Relaxed structures: Ca2AgO6I

A uniaxial stress strained Ca2AgO6I along [1-100]. Positive strain is tensile. Indices refer to the conventional cell of the ordered crystal (R3). The atoms and the rest of the lattice relaxed, so that the only stress is the imposed one.

Ca2AgO6I (R3), +1.5% uniaxial strain along [1-100], relaxed in PBEsol:
10
Lattice="-1.6808 -5.044 -2.8339 3.3507 -5.0434 0.0054 -1.6803 -5.0498 2.8438" pbc="T T T"
Ag -1.649 -5.045 -2.81
O -0.071 -9.894 -1.499
O -1.365 -7.69 -0.838
O 1.413 -7.688 -0.725
Ca -0.006 -11.786 -0.001
I -0.006 -8.681 0.007
Ca -0.024 -3.921 0.005
O 1.328 -9.899 0.697
O -1.275 -9.909 0.804
O -0.08 -7.696 1.604

Ca2AgO6I (R3), +1.5% uniaxial strain along [1-100], relaxed in r2SCAN (doubtful: this method may have relaxed the cell to another structure than the given one):
10
Lattice="-1.703 -4.8687 -2.8352 3.353 -4.8575 0.0119 -1.7036 -4.8825 2.8601" pbc="T T T"
O -0.032 -9.494 -1.478
O -1.344 -7.313 -0.89
O 1.414 -7.309 -0.646
Ca -0.04 -11.412 0.017
I -0.03 -8.308 0.019
Ca -0.035 -3.87 0.015
Ag 0.034 -0.458 0.023
O -1.328 -9.502 0.758
O 1.269 -9.49 0.766
O -0.182 -7.313 1.605

Ca2AgO6I (R3), +3% uniaxial strain along [1-100], relaxed in PBEsol:
10
Lattice="-1.7104 -5.0082 -2.8054 3.3961 -5.0068 0.0119 -1.7087 -5.0203 2.8262" pbc="T T T"
Ag -1.648 -5.029 -2.757
O -0.069 -9.82 -1.497
O -1.378 -7.626 -0.83
O 1.416 -7.621 -0.7
Ca -0.014 -11.716 0
I -0.013 -8.614 0.014
Ca -0.047 -3.91 0.012
O 1.321 -9.829 0.71
O -1.291 -9.85 0.797
O -0.104 -7.636 1.613

Ca2AgO6I (R3), +3% uniaxial strain along [1-100], relaxed in r2SCAN (doubtful: this method may have relaxed the cell to another structure than the given one):
10
Lattice="-1.7429 -4.8465 -2.8 3.387 -4.8248 0.0214 -1.7453 -4.8719 2.847" pbc="T T T"
O -0.058 -9.452 -1.464
O -1.381 -7.276 -0.87
O 1.389 -7.268 -0.625
Ca -0.076 -11.37 0.029
I -0.057 -8.268 0.035
Ca -0.066 -3.866 0.029
Ag 0.064 -0.451 0.046
O -1.36 -9.465 0.765
O 1.247 -9.444 0.785
O -0.218 -7.274 1.62

Ca2AgO6I (R3), +4.5% uniaxial strain along [1-100], relaxed in PBEsol:
10
Lattice="-1.7418 -4.9653 -2.7767 3.4398 -4.9617 0.0194 -1.7387 -4.9847 2.8098" pbc="T T T"
Ag -1.652 -5.017 -2.706
O -0.067 -9.734 -1.493
O -1.393 -7.547 -0.825
O 1.417 -7.54 -0.673
Ca -0.026 -11.632 0.003
I -0.023 -8.533 0.023
Ca -0.069 -3.898 0.021
O 1.31 -9.745 0.728
O -1.311 -9.774 0.79
O -0.134 -7.56 1.622

Ca2AgO6I (R3), +4.5% uniaxial strain along [1-100], relaxed in r2SCAN (doubtful: this method may have relaxed the cell to another structure than the given one):
10
Lattice="-1.7833 -4.8231 -2.7634 3.4195 -4.7884 0.0294 -1.7893 -4.8598 2.8334" pbc="T T T"
O -0.081 -9.404 -1.449
O -1.42 -7.232 -0.854
O 1.362 -7.22 -0.604
Ca -0.115 -11.322 0.042
Ca -0.097 -3.869 0.044
I -0.086 -8.221 0.05
Ag 0.092 -0.468 0.068
O -1.397 -9.419 0.769
O 1.22 -9.389 0.808
O -0.258 -7.226 1.633

Ca2AgO6I (R3), +4.5% uniaxial strain along [1-100], other dimensions held, relaxed in PBEsol:
10
Lattice="-1.7267 -5.0755 -2.8619 3.4533 -5.0755 0 -1.7267 -5.0755 2.8619" pbc="T T T"
O -0.056 -9.948 -1.525
O -1.385 -7.759 -0.841
O 1.43 -7.758 -0.75
Ca 0.001 -11.852 -0.021
Ag -3.398 -10.066 0.048
I 0 -8.74 -0.005
Ca -0.035 -3.961 0.005
O 1.345 -9.954 0.698
O -1.291 -9.967 0.789
O -0.063 -7.764 1.603

Ca2AgO6I (R3), +4.5% uniaxial strain along [1-100], other dimensions held, relaxed in r2SCAN:
10
Lattice="-1.7352 -4.965 -2.8761 3.4705 -4.965 0 -1.7352 -4.965 2.8761" pbc="T T T"
Ag -1.682 -5.061 -2.827
O -0.046 -9.712 -1.516
O -1.366 -7.543 -0.856
O 1.43 -7.543 -0.728
Ca 0.003 -11.626 -0.023
I 0 -8.521 -0.004
Ca -0.033 -3.897 0.006
O 1.334 -9.716 0.705
O -1.288 -9.73 0.776
O -0.087 -7.544 1.591
